Relaxed structures: HfPdTi

In HfPdTi at 10 GPa, every Pd atom was replaced by Mo or Pt. Each began in the structure of HfPdTi, and the atoms and the lattice relaxed at 10 GPa within its symmetry.

HfMoTi (Pnma), at 10 GPa, relaxed in PBE:
{"group": "Pnma", "cell": {"a": 5.658, "b": 4.466, "c": 8.118}, "sites": [["Hf", "4c", 0.037, 0.75, 0.2301], ["Mo", "4c", 0.1854, 0.75, 0.902], ["Ti", "4c", 0.1774, 0.75, 0.5639]]}

HfPtTi (Pnma), at 10 GPa, relaxed in PBE:
{"group": "Pnma", "cell": {"a": 6.36, "b": 4.302, "c": 7.703}, "sites": [["Hf", "4c", 0.0113, 0.75, 0.1874], ["Pt", "4c", 0.2383, 0.25, 0.4031], ["Ti", "4c", 0.1613, 0.75, 0.5766]]}
